Cubic Pt2V2O7 from first principles

The starting structure is that of Bi2Sn2O7 (Fd-3m), with Bi replaced by V, and Sn replaced by Pt.

Method
VASP relaxed the atoms and the lattice in PBE+U, with PBE PAW potentials (O, V_pv, Pt), a 520 eV cutoff, Gaussian smearing of 0.05 eV, U = 3.25 eV on V d and 4×4×4 k-points along the computed cell's own vectors. r2SCAN was run once at that geometry, with no U, from the same starting spins. The spins are collinear and spin–orbit coupling is left out, so no moment has an orbital part. An atom's moment is the part within a sphere round it, so the atoms' moments needn't add up to the cell's. In a test, such moments on V to Ni lay typically 0.2 to 0.4 μB from measured ordered moments. In a test, a search of spin orders like the one below ended with antiparallel spins for three in four known antiferromagnets, and with parallel ones for seven in eight ferromagnets.

Computing times, on virtual CPUs of a shared server
Method | k-points | Work | Runs | Total CPU time
PBE+U (VASP) | 4×4×4 | 1 cell of 22 atoms, relaxed | 4 | 48 min
r2SCAN (VASP) | 4×4×4 | 1 cell of 22 atoms, fixed geometry | 1 | 19 min
A total includes any relaxation, mostly from another method's geometry, and further runs for band edges, spin states, other properties or references, whose cells and meshes can differ.

The PBE+U formation energy is against the pure elements, each relaxed by the same method but with no U on V. It includes the fitted corrections of Wang et al. (2021) that the Materials Project uses: −0.687 eV for each O and −1.700 eV for each V. In a test on known compounds, such values lay typically 0.05 eV per atom from measured enthalpies, and over 0.18 in one case of ten. It doesn't show whether the crystal is stable against other compounds.

Structure
The crystal is cubic, Fd-3m (No. 227, origin choice 1), with a = 9.782 Å. These and the sites are of the conventional cell, and the computed one has 22 atoms.

Element | Site | Position | Spin moment in PBE+U (μB) | Spin moment in r2SCAN (μB)
O | 8a | 0, 0, 0 | −0.02 | 0.00
O | 48f | 0, 0, 0.2697 | −0.02 | −0.02
V | 16c | 0.1250, 0.1250, 0.1250 | 1.95 | 1.91
Pt | 16d | 0.1250, 0.1250, 0.6250 | 0.00 | 0.01

Results
Property | Method and value
Net spin moment of the 22-atom cell | PBE+U gives 8.00 μB, r2SCAN gives 8.00 μB
Formation energy | PBE+U gives −1.718 eV/atom
Volume | PBE+U gives 10.64 Å³ per atom

In PBE+U the state given has parallel spins, and a gap at the computed k-points. Its spins started with sizes of 3 μB on V. The crystal was first relaxed from a start with parallel spins, and two other patterns of signs were then tried at that geometry. The first state is the one given. The nearest other had antiparallel spins that don't cancel, with a net moment of 4.00 μB for this cell, and lay 6 meV per atom of V above it. So small a difference leaves the true order open. The relaxation kept the symmetry of the atoms and their starting spins. Any distortions of under 0.02 Å were then averaged out.